Relaxed structures: FeCoB

Films of FeCoB with (110) faces were cut to different thicknesses. Each has the bulk's composition, and bare surfaces. Indices refer to the conventional cell of the ordered crystal (Fmmm). On the tetragonal axes of the simpler crystal in which Fe and Co aren't told apart, (110) is of the type {112}. The in-plane lattice was held at the bulk's, and all atoms relaxed.

The (110) surface of FeCoB (Fmmm), 3.6 Å film, spin-polarized, relaxed in PBE (VASP):
12
Lattice="7.2053 0 0 0 4.0918 0 0 0 16.001" pbc="T T F"
Fe 3.603 1.989 6.758
Co 1.259 2.992 7.068
Co 5.946 2.992 7.068
B 1.902 0.935 7.246
B 5.304 0.935 7.246
Fe 0 0.985 7.959
Fe 3.603 3.987 8.042
B 1.701 4.038 8.755
B 5.504 4.038 8.755
Co 2.344 1.981 8.933
Co 4.862 1.981 8.933
Fe 0 2.983 9.243

The (110) surface of FeCoB (Fmmm), 5.4 Å film, spin-polarized, relaxed in PBE (VASP):
18
Lattice="7.2053 0 0 0 4.0918 0 0 0 17.8049" pbc="T T F"
Fe 3.603 1.955 6.552
B 1.848 0.913 7.218
B 5.357 0.913 7.218
Co 1.228 3.001 7.18
Co 5.977 3.001 7.18
Fe 3.603 3.981 7.7
Fe 0 0.97 8.143
Co 2.432 1.951 8.902
Co 4.774 1.951 8.902
B 1.793 3.997 8.902
B 5.412 3.997 8.902
Fe 0 2.931 9.662
Fe 3.603 4.012 10.105
Co 1.228 0.901 10.625
Co 5.977 0.901 10.625
B 1.848 2.988 10.587
B 5.357 2.988 10.587
Fe 3.603 1.947 11.253

The (110) surface of FeCoB (Fmmm), 7.2 Å film, spin-polarized, relaxed in PBE (VASP):
24
Lattice="7.2053 0 0 0 4.0918 0 0 0 19.6087" pbc="T T F"
Fe 3.603 2.003 6.586
B 1.872 0.952 7.227
B 5.334 0.952 7.227
Co 1.25 2.997 7.174
Co 5.955 2.997 7.174
Fe 3.603 4.017 7.726
Fe 0 0.974 8.066
B 1.812 4.029 8.857
B 5.393 4.029 8.857
Co 2.431 1.987 8.983
Co 4.774 1.987 8.983
Fe 0 2.953 9.443
Fe 3.603 3.97 10.166
Co 1.172 0.844 10.626
Co 6.034 0.844 10.626
B 1.791 2.894 10.752
B 5.415 2.894 10.752
Fe 3.603 1.857 11.543
Fe 0 2.906 11.883
B 1.731 1.879 12.382
B 5.474 1.879 12.382
Co 2.352 3.926 12.434
Co 4.853 3.926 12.434
Fe 0 0.828 13.023
